Relaxed structures: ZrTi3O8

Shear strain was applied to ZrTi3O8 between [100] and [010]. The strain is the decrease of the right angle between them, in hundredths of a radian. Indices refer to the conventional cell of the ordered crystal (Cmmm). On the tetragonal axes of the simpler crystal in which Ti and Zr aren't told apart, [010] is of the type <110> and [100] is of the type <110>. Only the atoms relaxed in the strained cells.

ZrTi3O8 (Cmmm), +1.5% shear strain between [100] and [010], relaxed in LDA:
{"group": "P2/m", "cell": {"a": 4.577, "b": 6.003, "c": 4.646, "beta": 90.48}, "sites": [["O", "2m", 0.1894, 0, 0.818], ["O", "2n", 0.1984, 0.5, 0.8083], ["O", "4o", 0.2958, 0.2657, 0.3026], ["Ti", "1h", 0.5, 0.5, 0.5], ["Ti", "2i", 0, 0.2558, 0], ["Zr", "1g", 0.5, 0, 0.5]]}

ZrTi3O8 (Cmmm), +3% shear strain between [100] and [010], relaxed in LDA:
{"group": "P2/m", "cell": {"a": 4.542, "b": 6.003, "c": 4.681, "beta": 90.48}, "sites": [["O", "2m", 0.1929, 0, 0.8213], ["O", "2n", 0.2015, 0.5, 0.8113], ["O", "4o", 0.2927, 0.2657, 0.3056], ["Ti", "1h", 0.5, 0.5, 0.5], ["Ti", "2i", 0, 0.2558, 0], ["Zr", "1g", 0.5, 0, 0.5]]}

ZrTi3O8 (Cmmm), +4.5% shear strain between [100] and [010], relaxed in LDA:
{"group": "P2/m", "cell": {"a": 4.508, "b": 6.003, "c": 4.715, "beta": 90.48}, "sites": [["O", "2m", 0.1961, 0, 0.8242], ["O", "2n", 0.2044, 0.5, 0.8141], ["O", "4o", 0.2898, 0.2657, 0.3082], ["Ti", "1h", 0.5, 0.5, 0.5], ["Ti", "2i", 0, 0.2558, 0], ["Zr", "1g", 0.5, 0, 0.5]]}
